Relaxed structures: Pb3O4

In Pb3O4, one O atom in 16 (site 1 of 2) was replaced by P, As or Se. All runs used one cell of 28 atoms, in which the atoms and the lattice relaxed.

Pb3O4 (P42/mbc), relaxed in r2SCAN+rVV10:
{"group": "P4_2/mbc", "cell": {"a": 8.815, "c": 6.596}, "sites": [["O", "8g", 0.1721, 0.3279, 0.25], ["O", "8h", 0.0941, 0.6366, 0], ["Pb", "4d", 0, 0.5, 0.25], ["Pb", "8h", 0.1434, 0.1613, 0]]}

Pb3O4 (P42/mbc), relaxed in HISS:
{"group": "P4_2/mbc", "cell": {"a": 8.88, "c": 6.532}, "sites": [["O", "8g", 0.169, 0.331, 0.25], ["O", "8h", 0.0971, 0.6279, 0], ["Pb", "4d", 0, 0.5, 0.25], ["Pb", "8h", 0.1466, 0.1657, 0]]}

P substituting for O (site 1 of 2) in Pb3O4 (P42/mbc), 1 in 16, spin-polarized, relaxed in r2SCAN:
28
Lattice="-0.0113 0.0386 6.7159 8.7859 0.0401 -0.0161 0.0397 9.0805 0.0507" pbc="T T T"
Pb 1.349 1.598 0.1
O 8.003 3.336 0.107
O 5.257 7.888 0.05
P 2.217 7.836 1.454
Pb 4.34 0.099 1.707
O 5.832 1.606 1.696
O 1.696 3.14 1.695
Pb 0.089 4.588 1.699
O 7.43 6.209 1.721
Pb 7.408 1.386 3.269
O 7.619 3.714 3.299
Pb 5.837 5.997 3.296
O 5.679 8.303 3.369
O 3.307 1.02 3.5
Pb 3.024 3.251 3.517
O 1.122 5.441 3.475
Pb 1.142 7.669 3.95
O 3.152 7.399 4.844
O 1.4 2.909 4.999
Pb 8.687 4.492 5.046
O 6.112 1.487 5.08
O 7.167 6.039 5.085
Pb 4.518 9.124 5.076
Pb 3.245 5.988 6.542
O 3.646 1.365 6.586
O 0.889 5.656 6.594
Pb 5.645 3.008 6.655
Pb 7.517 7.615 6.675

P substituting for O (site 1 of 2) in Pb3O4 (P42/mbc), 1 in 16, spin-polarized, relaxed in PBEsol:
28
Lattice="-0.0253 0.0585 6.7412 8.5329 0.0545 -0.0349 0.0534 9.0803 0.0776" pbc="T T T"
Pb 1.256 1.622 0.131
O 7.784 3.324 0.138
O 5.116 7.892 0.109
P 1.986 7.971 1.332
Pb 4.152 0.127 1.706
O 1.726 3.148 1.707
Pb 0.111 4.594 1.742
O 5.552 1.728 1.758
O 7.259 6.274 1.76
Pb 7.215 1.43 3.245
O 7.336 3.774 3.305
Pb 5.615 6.04 3.295
O 5.578 8.366 3.353
O 3.098 0.95 3.545
O 1.166 5.402 3.521
Pb 2.97 3.211 3.584
Pb 1.187 7.662 3.926
O 3.217 7.294 4.797
O 1.269 2.832 4.982
O 6.003 1.479 5.124
Pb 8.418 4.525 5.067
O 6.878 6.04 5.139
Pb 4.429 9.123 5.106
O 3.53 1.412 6.552
Pb 5.401 3.029 6.65
O 0.863 5.683 6.643
Pb 3.261 6.113 6.669
Pb 7.396 7.616 6.691

P substituting for O (site 1 of 2) in Pb3O4 (P42/mbc), 1 in 16, spin-polarized, relaxed in r2SCAN+rVV10:
28
Lattice="-0.0184 0.0493 6.684 8.5541 0.0458 -0.0257 0.0445 9.064 0.0649" pbc="T T T"
Pb 1.249 1.596 0.112
O 7.79 3.321 0.132
O 5.125 7.874 0.095
P 2.056 7.884 1.384
Pb 4.186 0.118 1.702
O 5.618 1.676 1.724
O 1.708 3.136 1.683
Pb 0.11 4.588 1.707
O 7.264 6.241 1.734
Pb 7.261 1.41 3.225
O 7.365 3.739 3.269
Pb 5.62 6.015 3.257
O 5.583 8.325 3.338
O 3.146 0.981 3.512
Pb 2.985 3.224 3.537
O 1.141 5.411 3.48
Pb 1.139 7.649 3.931
O 3.171 7.317 4.772
O 1.301 2.854 4.946
Pb 8.428 4.496 5.018
O 6.008 1.484 5.073
O 6.902 6.023 5.086
Pb 4.431 9.107 5.062
O 3.535 1.383 6.521
Pb 5.436 3.026 6.609
O 0.872 5.648 6.557
Pb 3.243 6.031 6.564
Pb 7.377 7.615 6.639

As substituting for O (site 1 of 2) in Pb3O4 (P42/mbc), 1 in 16, spin-polarized, relaxed in r2SCAN:
28
Lattice="-0.023 0.0189 6.7321 9.1556 0.0396 -0.0297 0.0402 8.7353 0.0264" pbc="T T T"
O 3.748 1.289 0.02
Pb 1.442 1.411 0.091
Pb 5.937 3.055 0.071
O 8.267 3.244 0.058
O 6.124 1.484 1.658
O 1.611 2.998 1.679
Pb 0.038 4.456 1.707
O 7.74 6.098 1.676
Pb 4.672 8.71 1.657
As 3.34 6.446 2.022
O 7.9 3.634 3.26
Pb 6.225 5.735 3.294
O 3.315 0.837 3.364
Pb 7.5 1.286 3.404
Pb 2.995 3.102 3.429
O 1.064 5.274 3.531
O 5.911 8.049 3.517
Pb 1.44 7.672 3.638
Pb 4.551 0.143 5.049
O 5.993 1.779 4.986
O 1.428 2.759 5.032
Pb 9.032 4.316 5.039
O 7.492 5.82 5.109
O 2.844 7.531 5.338
Pb 3.093 5.483 6.142
Pb 7.813 7.448 6.587
O 5.585 7.712 6.589
O 0.88 5.49 6.656

As substituting for O (site 1 of 2) in Pb3O4 (P42/mbc), 1 in 16, spin-polarized, relaxed in PBEsol:
28
Lattice="-0.0392 0.035 6.752 9.0744 0.031 -0.052 0.0323 8.5912 0.0477" pbc="T T T"
O 8.224 3.136 0.04
O 3.752 1.301 0.052
Pb 1.427 1.354 0.114
Pb 5.876 2.997 0.089
O 6.164 1.354 1.592
O 1.636 2.974 1.672
Pb 0.04 4.403 1.694
O 7.676 6.062 1.666
Pb 4.625 8.504 1.674
As 3.356 6.199 2.187
O 7.784 3.592 3.22
O 3.259 0.821 3.335
Pb 6.172 5.611 3.265
Pb 7.432 1.229 3.421
Pb 2.958 3.114 3.459
O 1.073 5.198 3.526
Pb 1.451 7.664 3.613
O 5.87 7.924 3.581
O 5.893 1.818 4.958
O 1.385 2.657 5.022
Pb 8.948 4.238 5.027
Pb 4.479 0.174 5.062
O 7.332 5.655 5.141
O 2.68 7.556 5.447
Pb 3.072 5.503 6.227
Pb 7.69 7.346 6.547
O 5.433 7.49 6.584
O 0.823 5.471 6.659

As substituting for O (site 1 of 2) in Pb3O4 (P42/mbc), 1 in 16, spin-polarized, relaxed in r2SCAN+rVV10:
28
Lattice="-0.0322 0.0248 6.6967 9.109 0.0379 -0.0422 0.0391 8.5572 0.0343" pbc="T T T"
O 3.751 1.307 0.03
Pb 1.444 1.332 0.118
Pb 5.912 3.033 0.083
O 8.243 3.133 0.063
O 6.144 1.412 1.61
Pb 4.653 8.507 1.643
O 1.638 2.964 1.658
Pb 0.046 4.386 1.695
O 7.704 6.024 1.67
As 3.336 6.251 2.062
O 7.842 3.559 3.209
O 3.291 0.827 3.312
Pb 6.181 5.566 3.26
Pb 7.476 1.222 3.384
Pb 2.986 3.086 3.423
O 1.053 5.177 3.531
O 5.882 7.878 3.518
Pb 1.43 7.585 3.6
O 5.953 1.792 4.936
Pb 4.514 0.167 5.014
O 1.398 2.641 4.987
Pb 8.976 4.205 5.006
O 7.395 5.653 5.102
O 2.76 7.461 5.358
Pb 3.072 5.4 6.117
Pb 7.747 7.332 6.516
O 5.511 7.5 6.532
O 0.85 5.421 6.611

As substituting for O (site 1 of 2) in Pb3O4 (P42/mbc), 1 in 16, spin-polarized, relaxed in HSE06:
28
Lattice="-0.0214 0.021 6.7051 9.0676 0.0444 -0.0277 0.0433 8.9818 0.0284" pbc="T T T"
Pb 5.866 3.062 0.037
Pb 1.4 1.542 0.09
O 8.174 3.402 0.064
Pb 4.579 0.047 1.654
O 6.029 1.565 1.681
O 1.602 3.107 1.689
Pb 0.044 4.562 1.709
O 7.698 6.212 1.683
As 3.075 6.922 1.854
O 7.883 3.715 3.276
Pb 6.14 5.971 3.282
O 3.361 0.935 3.4
Pb 7.456 1.381 3.382
Pb 2.999 3.161 3.441
O 1.055 5.421 3.522
O 5.845 8.268 3.477
Pb 1.252 7.73 3.752
Pb 4.522 0.107 5.031
O 5.992 1.727 5.005
O 1.432 2.917 5.039
Pb 8.943 4.455 5.028
O 7.455 6 5.066
O 2.949 7.584 5.16
Pb 3.112 5.609 6.118
O 0.903 5.579 6.627
Pb 7.765 7.589 6.589
O 5.567 8.009 6.618
O 3.659 1.274 6.686

Se substituting for O (site 1 of 2) in Pb3O4 (P42/mbc), 1 in 16, relaxed in r2SCAN:
28
Lattice="0.0114 0.0179 6.7069 9.4706 0.0709 0.0189 0.0837 8.4787 0.027" pbc="T T T"
Pb 1.572 1.296 0.091
O 3.888 1.252 0.06
Pb 6.295 3.07 0.075
O 8.612 3.122 0.096
O 1.702 2.929 1.642
O 6.396 1.5 1.675
Pb 0.077 4.322 1.69
O 8.018 5.907 1.715
Pb 4.941 8.513 1.683
Se 3.515 6.296 1.996
O 3.55 0.852 3.295
O 8.312 3.485 3.308
Pb 6.515 5.418 3.348
Pb 7.746 1.181 3.429
Pb 3.08 3.118 3.389
O 1.12 5.153 3.503
O 6.094 7.782 3.493
Pb 1.594 7.502 3.559
Pb 4.726 0.15 5.045
O 6.237 1.731 4.998
O 1.543 2.654 5.008
Pb 9.422 4.21 5.066
O 7.831 5.66 5.146
O 3.015 7.344 5.254
Pb 3.133 5.326 6.17
O 0.913 5.385 6.616
Pb 8.084 7.28 6.628
O 5.81 7.483 6.63

Se substituting for O (site 1 of 2) in Pb3O4 (P42/mbc), 1 in 16, relaxed in PBEsol:
28
Lattice="-0.0077 0.0288 6.7257 9.476 0.0705 -0.0079 0.0846 8.2967 0.041" pbc="T T T"
Pb 1.603 1.236 0.112
O 3.926 1.282 0.062
Pb 6.334 3.033 0.064
O 8.658 3.005 0.089
O 6.464 1.417 1.636
O 1.768 2.928 1.614
Pb 0.085 4.25 1.695
O 8.023 5.83 1.714
Pb 4.95 8.317 1.685
Se 3.508 6.116 2.045
O 3.533 0.843 3.277
O 8.317 3.395 3.271
Pb 6.505 5.234 3.308
Pb 7.743 1.093 3.438
Pb 3.061 3.125 3.424
O 1.123 5.063 3.529
O 6.081 7.599 3.523
Pb 1.623 7.457 3.552
O 6.225 1.746 4.973
O 1.516 2.549 5.009
Pb 4.711 0.175 5.052
Pb 9.409 4.111 5.056
O 7.725 5.45 5.179
O 2.946 7.274 5.323
Pb 3.081 5.232 6.212
O 0.853 5.345 6.622
Pb 8.038 7.139 6.593
O 5.752 7.271 6.638

Se substituting for O (site 1 of 2) in Pb3O4 (P42/mbc), 1 in 16, relaxed in r2SCAN+rVV10:
28
Lattice="0.0049 0.0258 6.6773 9.4355 0.0674 0.0098 0.0816 8.289 0.0372" pbc="T T T"
Pb 1.581 1.216 0.121
O 3.894 1.273 0.061
O 8.595 3.012 0.112
Pb 6.281 3.05 0.076
O 6.408 1.446 1.646
O 1.743 2.905 1.615
Pb 0.088 4.25 1.687
O 7.988 5.82 1.718
Pb 4.927 8.31 1.674
Se 3.47 6.136 2.009
O 3.528 0.839 3.259
O 8.285 3.389 3.267
Pb 6.47 5.234 3.316
Pb 7.732 1.104 3.408
Pb 3.078 3.093 3.391
O 1.11 5.058 3.514
O 6.06 7.587 3.495
Pb 1.579 7.422 3.554
Pb 4.704 0.169 5.018
O 6.22 1.733 4.955
O 1.518 2.534 4.973
Pb 9.376 4.092 5.042
O 7.739 5.48 5.144
O 2.966 7.233 5.271
Pb 3.106 5.199 6.149
O 0.886 5.313 6.575
Pb 8.035 7.152 6.567
O 5.76 7.275 6.593

Se substituting for O (site 1 of 2) in Pb3O4 (P42/mbc), 1 in 16, relaxed in HSE06:
28
Lattice="0.0173 0.0109 6.6832 9.4182 0.0753 0.0272 0.086 8.6432 0.0177" pbc="T T T"
O 3.833 1.203 0.061
Pb 1.53 1.378 0.068
Pb 6.237 3.077 0.074
O 8.542 3.243 0.083
Pb 4.825 0.051 1.664
O 6.328 1.538 1.686
O 1.646 2.958 1.655
Pb 0.065 4.382 1.681
O 7.985 5.978 1.704
Se 3.533 6.455 1.963
O 3.565 0.881 3.305
O 8.283 3.562 3.322
Pb 7.691 1.257 3.428
Pb 3.063 3.137 3.367
Pb 6.492 5.597 3.353
O 1.106 5.239 3.465
Pb 1.572 7.544 3.533
O 6.062 7.951 3.47
Pb 4.701 0.132 5.032
O 6.188 1.724 5.001
O 1.545 2.765 5.002
Pb 9.38 4.313 5.051
O 7.851 5.809 5.111
O 3.046 7.429 5.178
Pb 3.147 5.446 6.137
O 0.941 5.422 6.604
Pb 8.068 7.379 6.632
O 5.811 7.691 6.615

Se substituting for O (site 1 of 2) in Pb3O4 (P42/mbc), 1 in 16, relaxed in HISS:
28
Lattice="0.0234 0.0097 6.6132 9.3232 0.0725 0.0357 0.083 8.5967 0.0161" pbc="T T T"
O 3.79 1.186 0.06
Pb 1.509 1.37 0.07
Pb 6.156 3.057 0.082
O 8.441 3.24 0.092
O 1.628 2.946 1.639
Pb 4.773 0.05 1.653
O 6.26 1.523 1.677
Pb 0.064 4.359 1.663
O 7.899 5.932 1.693
Se 3.465 6.458 1.928
O 3.553 0.896 3.283
Pb 3.052 3.12 3.33
O 8.216 3.526 3.297
Pb 6.406 5.57 3.331
Pb 7.638 1.253 3.393
O 1.079 5.219 3.429
O 5.992 7.891 3.437
Pb 1.522 7.491 3.521
O 1.534 2.754 4.949
Pb 4.662 0.127 4.983
O 6.145 1.696 4.963
Pb 9.287 4.282 5.007
O 7.789 5.785 5.053
O 3.038 7.373 5.11
Pb 3.141 5.409 6.067
O 0.948 5.369 6.532
Pb 7.999 7.34 6.572
O 5.768 7.659 6.55
